Relaxed structures: W4SSe7

In W4SSe7, one W atom in 12 (site 1 of 4) was replaced by Fe or In. All runs used one cell of 36 atoms, in which the atoms and the lattice relaxed.

Fe substituting for W (site 1 of 4) in W4SSe7 (P3m1), 1 in 12, spin-polarized, relaxed in PBE+D3(BJ) (VASP):
{"group": "P31m", "cell": {"a": 5.643, "c": 25.367}, "sites": [["Fe", "1a", 0, 0, 0.6256], ["S", "3c", 0, 0.6667, 0.0606], ["Se", "1a", 0, 0, 0.3074], ["Se", "1a", 0, 0, 0.4409], ["Se", "1a", 0, 0, 0.8104], ["Se", "1a", 0, 0, 0.9437], ["Se", "2b", "1/3", "2/3", 0.3074], ["Se", "2b", "1/3", "2/3", 0.4413], ["Se", "2b", "1/3", "2/3", 0.8099], ["Se", "2b", "1/3", "2/3", 0.9438], ["Se", "3c", 0, 0.6667, 0.188], ["Se", "3c", 0, 0.6808, 0.5608], ["Se", "3c", 0, 0.6811, 0.6905], ["W", "1a", 0, 0, 0.1208], ["W", "2b", "1/3", "2/3", 0.1208], ["W", "2b", "1/3", "2/3", 0.6257], ["W", "3c", 0, 0.6663, 0.8769], ["W", "3c", 0, 0.6664, 0.3743]]}

In substituting for W (site 1 of 4) in W4SSe7 (P3m1), 1 in 12, spin-polarized, relaxed in PBE+D3(BJ) (VASP):
{"group": "P31m", "cell": {"a": 5.717, "c": 25.397}, "sites": [["In", "1a", 0, 0, 0.6258], ["S", "3c", 0, 0.6667, 0.0611], ["Se", "1a", 0, 0, 0.3061], ["Se", "1a", 0, 0, 0.4387], ["Se", "1a", 0, 0, 0.8127], ["Se", "1a", 0, 0, 0.9451], ["Se", "2b", "1/3", "2/3", 0.3062], ["Se", "2b", "1/3", "2/3", 0.4383], ["Se", "2b", "1/3", "2/3", 0.8131], ["Se", "2b", "1/3", "2/3", 0.9451], ["Se", "3c", 0, 0.6366, 0.695], ["Se", "3c", 0, 0.6369, 0.5565], ["Se", "3c", 0, 0.6667, 0.1871], ["W", "1a", 0, 0, 0.1205], ["W", "2b", "1/3", "2/3", 0.1205], ["W", "2b", "1/3", "2/3", 0.6258], ["W", "3c", 0, 0.6669, 0.3722], ["W", "3c", 0, 0.6669, 0.8791]]}
